Relaxed structures: Ta2WVTe8

Biaxial strain was applied to Ta2WVTe8 in the (0001) plane. Positive strain is tensile. The atoms and the rest of the lattice relaxed, so that the only stress is the imposed one.

Ta2WVTe8 (P3m1), -1.6% biaxial strain in the (0001) plane, spin-polarized, relaxed in r2SCAN+rVV10 (VASP):
{"group": "P3m1", "cell": {"a": 3.578, "c": 28.335}, "sites": [["Ta", "1a", 0, 0, 0.3758], ["Ta", "1c", "2/3", "1/3", 0.1237], ["Te", "1a", 0, 0, 0.0582], ["Te", "1a", 0, 0, 0.1892], ["Te", "1a", 0, 0, 0.5627], ["Te", "1a", 0, 0, 0.689], ["Te", "1c", "2/3", "1/3", 0.3103], ["Te", "1c", "2/3", "1/3", 0.4413], ["Te", "1c", "2/3", "1/3", 0.8132], ["Te", "1c", "2/3", "1/3", 0.9362], ["V", "1a", 0, 0, 0.8747], ["W", "1c", "2/3", "1/3", 0.6258]]}

Ta2WVTe8 (P3m1), -1.6% biaxial strain in the (0001) plane, spin-polarized, relaxed in rev-vdW-DF2 (VASP):
{"group": "P3m1", "cell": {"a": 3.56, "c": 27.959}, "sites": [["Ta", "1a", 0, 0, 0.3757], ["Ta", "1c", "2/3", "1/3", 0.1228], ["Te", "1a", 0, 0, 0.0556], ["Te", "1a", 0, 0, 0.1902], ["Te", "1a", 0, 0, 0.5623], ["Te", "1a", 0, 0, 0.692], ["Te", "1c", "2/3", "1/3", 0.3084], ["Te", "1c", "2/3", "1/3", 0.443], ["Te", "1c", "2/3", "1/3", 0.8118], ["Te", "1c", "2/3", "1/3", 0.9368], ["V", "1a", 0, 0, 0.8742], ["W", "1c", "2/3", "1/3", 0.6271]]}

Ta2WVTe8 (P3m1), -0.8% biaxial strain in the (0001) plane, spin-polarized, relaxed in r2SCAN+rVV10 (VASP):
{"group": "P3m1", "cell": {"a": 3.608, "c": 28.253}, "sites": [["Ta", "1a", 0, 0, 0.3757], ["Ta", "1c", "2/3", "1/3", 0.1234], ["Te", "1a", 0, 0, 0.0582], ["Te", "1a", 0, 0, 0.1888], ["Te", "1a", 0, 0, 0.563], ["Te", "1a", 0, 0, 0.6889], ["Te", "1c", "2/3", "1/3", 0.3104], ["Te", "1c", "2/3", "1/3", 0.441], ["Te", "1c", "2/3", "1/3", 0.8135], ["Te", "1c", "2/3", "1/3", 0.9363], ["V", "1a", 0, 0, 0.875], ["W", "1c", "2/3", "1/3", 0.6259]]}

Ta2WVTe8 (P3m1), -0.8% biaxial strain in the (0001) plane, spin-polarized, relaxed in rev-vdW-DF2 (VASP):
{"group": "P3m1", "cell": {"a": 3.589, "c": 27.805}, "sites": [["Ta", "1a", 0, 0, 0.3759], ["Ta", "1c", "2/3", "1/3", 0.1228], ["Te", "1a", 0, 0, 0.0556], ["Te", "1a", 0, 0, 0.1901], ["Te", "1a", 0, 0, 0.5623], ["Te", "1a", 0, 0, 0.6919], ["Te", "1c", "2/3", "1/3", 0.3087], ["Te", "1c", "2/3", "1/3", 0.4431], ["Te", "1c", "2/3", "1/3", 0.8117], ["Te", "1c", "2/3", "1/3", 0.9367], ["V", "1a", 0, 0, 0.8741], ["W", "1c", "2/3", "1/3", 0.6271]]}

Ta2WVTe8 (P3m1), +0.8% biaxial strain in the (0001) plane, spin-polarized, relaxed in r2SCAN+rVV10 (VASP):
{"group": "P3m1", "cell": {"a": 3.666, "c": 28.015}, "sites": [["Ta", "1a", 0, 0, 0.3762], ["Ta", "1c", "2/3", "1/3", 0.123], ["Te", "1a", 0, 0, 0.058], ["Te", "1a", 0, 0, 0.1882], ["Te", "1a", 0, 0, 0.5641], ["Te", "1a", 0, 0, 0.6895], ["Te", "1c", "2/3", "1/3", 0.3111], ["Te", "1c", "2/3", "1/3", 0.4413], ["Te", "1c", "2/3", "1/3", 0.8127], ["Te", "1c", "2/3", "1/3", 0.9352], ["V", "1a", 0, 0, 0.8739], ["W", "1c", "2/3", "1/3", 0.6268]]}

Ta2WVTe8 (P3m1), +0.8% biaxial strain in the (0001) plane, spin-polarized, relaxed in rev-vdW-DF2 (VASP):
{"group": "P3m1", "cell": {"a": 3.647, "c": 27.485}, "sites": [["Ta", "1a", 0, 0, 0.376], ["Ta", "1c", "2/3", "1/3", 0.1227], ["Te", "1a", 0, 0, 0.0556], ["Te", "1a", 0, 0, 0.1898], ["Te", "1a", 0, 0, 0.5624], ["Te", "1a", 0, 0, 0.6919], ["Te", "1c", "2/3", "1/3", 0.3089], ["Te", "1c", "2/3", "1/3", 0.443], ["Te", "1c", "2/3", "1/3", 0.8116], ["Te", "1c", "2/3", "1/3", 0.9367], ["V", "1a", 0, 0, 0.8741], ["W", "1c", "2/3", "1/3", 0.6271]]}

Ta2WVTe8 (P3m1), +1.6% biaxial strain in the (0001) plane, spin-polarized, relaxed in r2SCAN+rVV10 (VASP):
{"group": "P3m1", "cell": {"a": 3.695, "c": 27.798}, "sites": [["Ta", "1a", 0, 0, 0.3762], ["Ta", "1c", "2/3", "1/3", 0.1227], ["Te", "1a", 0, 0, 0.0576], ["Te", "1a", 0, 0, 0.188], ["Te", "1a", 0, 0, 0.5644], ["Te", "1a", 0, 0, 0.69], ["Te", "1c", "2/3", "1/3", 0.311], ["Te", "1c", "2/3", "1/3", 0.4414], ["Te", "1c", "2/3", "1/3", 0.8125], ["Te", "1c", "2/3", "1/3", 0.9352], ["V", "1a", 0, 0, 0.8738], ["W", "1c", "2/3", "1/3", 0.6273]]}

Ta2WVTe8 (P3m1), +1.6% biaxial strain in the (0001) plane, spin-polarized, relaxed in rev-vdW-DF2 (VASP):
{"group": "P3m1", "cell": {"a": 3.676, "c": 27.373}, "sites": [["Ta", "1a", 0, 0, 0.3759], ["Ta", "1c", "2/3", "1/3", 0.1227], ["Te", "1a", 0, 0, 0.0558], ["Te", "1a", 0, 0, 0.1897], ["Te", "1a", 0, 0, 0.5626], ["Te", "1a", 0, 0, 0.6918], ["Te", "1c", "2/3", "1/3", 0.309], ["Te", "1c", "2/3", "1/3", 0.4429], ["Te", "1c", "2/3", "1/3", 0.8117], ["Te", "1c", "2/3", "1/3", 0.9367], ["V", "1a", 0, 0, 0.8741], ["W", "1c", "2/3", "1/3", 0.6272]]}

Ta2WVTe8 (P3m1), +1.6% biaxial strain in the (0001) plane, other dimensions held, spin-polarized, relaxed in r2SCAN+rVV10 (VASP):
{"group": "P3m1", "cell": {"a": 3.695, "c": 28.154}, "sites": [["Ta", "1a", 0, 0, 0.3761], ["Ta", "1c", "2/3", "1/3", 0.1224], ["Te", "1a", 0, 0, 0.0578], ["Te", "1a", 0, 0, 0.1873], ["Te", "1a", 0, 0, 0.5651], ["Te", "1a", 0, 0, 0.6892], ["Te", "1c", "2/3", "1/3", 0.3114], ["Te", "1c", "2/3", "1/3", 0.4409], ["Te", "1c", "2/3", "1/3", 0.8135], ["Te", "1c", "2/3", "1/3", 0.935], ["V", "1a", 0, 0, 0.8743], ["W", "1c", "2/3", "1/3", 0.6271]]}

Ta2WVTe8 (P3m1), +1.6% biaxial strain in the (0001) plane, other dimensions held, spin-polarized, relaxed in rev-vdW-DF2 (VASP):
{"group": "P3m1", "cell": {"a": 3.676, "c": 27.638}, "sites": [["Ta", "1a", 0, 0, 0.376], ["Ta", "1c", "2/3", "1/3", 0.1227], ["Te", "1a", 0, 0, 0.0564], ["Te", "1a", 0, 0, 0.1892], ["Te", "1a", 0, 0, 0.563], ["Te", "1a", 0, 0, 0.6911], ["Te", "1c", "2/3", "1/3", 0.3096], ["Te", "1c", "2/3", "1/3", 0.4423], ["Te", "1c", "2/3", "1/3", 0.8122], ["Te", "1c", "2/3", "1/3", 0.9363], ["V", "1a", 0, 0, 0.8742], ["W", "1c", "2/3", "1/3", 0.6271]]}
